Relaxed structures: NiCu

In NiCu, every Ni atom was replaced by Ir or Au. Each began in the structure of NiCu, and the atoms and the lattice relaxed within its symmetry.

NiCu (P4/mmm), relaxed in PW91 (SIESTA):
{"group": "P4/mmm", "cell": {"a": 2.486, "c": 3.651}, "sites": [["Cu", "1d", 0.5, 0.5, 0.5], ["Ni", "1a", 0, 0, 0]]}

IrCu (P4/mmm), relaxed in PW91 (SIESTA):
{"group": "P4/mmm", "cell": {"a": 2.675, "c": 3.765}, "sites": [["Cu", "1d", 0.5, 0.5, 0.5], ["Ir", "1a", 0, 0, 0]]}

AuCu (P4/mmm), held on the lattice of NiCu, relaxed in PBEsol (VASP):
{"group": "P4/mmm", "cell": {"a": 2.466, "c": 3.55}, "sites": [["Au", "1a", 0, 0, 0], ["Cu", "1d", 0.5, 0.5, 0.5]]}

AuCu (P4/mmm), held on the lattice of NiCu, relaxed in PBE (GPAW):
{"group": "P4/mmm", "cell": {"a": 2.51, "c": 3.608}, "sites": [["Au", "1a", 0, 0, 0], ["Cu", "1d", 0.5, 0.5, 0.5]]}

AuCu (P4/mmm), held on the lattice of NiCu, relaxed in r2SCAN (GPAW):
{"group": "P4/mmm", "cell": {"a": 2.471, "c": 3.574}, "sites": [["Au", "1a", 0, 0, 0], ["Cu", "1d", 0.5, 0.5, 0.5]]}

AuCu (P4/mmm), held on the lattice of NiCu, relaxed in PW91 (SIESTA):
{"group": "P4/mmm", "cell": {"a": 2.486, "c": 3.651}, "sites": [["Au", "1a", 0, 0, 0], ["Cu", "1d", 0.5, 0.5, 0.5]]}
